Relaxed structures: Zn2GaSi

Hydrostatic pressure was applied to Zn2GaSi. The atoms and the lattice relaxed at each pressure.

Zn2GaSi (Fm-3m), unstable to distortion according to a learned potential, relaxed in PBE (Quantum ESPRESSO):
{"group": "Fm-3m", "cell": {"a": 6.45}, "sites": [["Ga", "4b", 0, 0, 0.5], ["Si", "4a", 0, 0, 0], ["Zn", "8c", 0.25, 0.25, 0.25]]}

Zn2GaSi (Fm-3m), at 4 GPa, relaxed in PBE (Quantum ESPRESSO):
{"group": "Fm-3m", "cell": {"a": 6.332}, "sites": [["Ga", "4b", 0, 0, 0.5], ["Si", "4a", 0, 0, 0], ["Zn", "8c", 0.25, 0.25, 0.25]]}

Zn2GaSi (Fm-3m), at 8 GPa, relaxed in PBE (Quantum ESPRESSO):
{"group": "Fm-3m", "cell": {"a": 6.239}, "sites": [["Ga", "4b", 0, 0, 0.5], ["Si", "4a", 0, 0, 0], ["Zn", "8c", 0.25, 0.25, 0.25]]}

Zn2GaSi (Fm-3m), at 12 GPa, relaxed in PBE (Quantum ESPRESSO):
{"group": "Fm-3m", "cell": {"a": 6.162}, "sites": [["Ga", "4b", 0, 0, 0.5], ["Si", "4a", 0, 0, 0], ["Zn", "8c", 0.25, 0.25, 0.25]]}
